Relaxed structures: RhCo

Films of RhCo with (11-20) faces were cut to different thicknesses. Each has the bulk's composition, and bare surfaces. The in-plane lattice was held at the bulk's, and all atoms relaxed.

The (11-20) surface of RhCo (P-6m2), 9.3 Å film, spin-polarized, relaxed in PBE (VASP):
14
Lattice="4.198 0 0 0 4.6017 0 0 0 20.9762" pbc="T T F"
Rh 2.099 0.805 6.498
Co 0 2.184 6.784
Rh 2.099 3.114 7.807
Co 0 4.576 7.854
Rh 2.099 0.79 9.14
Co 0 2.312 9.194
Co 0 0.018 10.488
Rh 2.099 3.094 10.488
Rh 2.099 0.79 11.836
Co 0 2.312 11.782
Co 0 4.576 13.123
Rh 2.099 3.114 13.169
Co 0 2.184 14.193
Rh 2.099 0.805 14.478
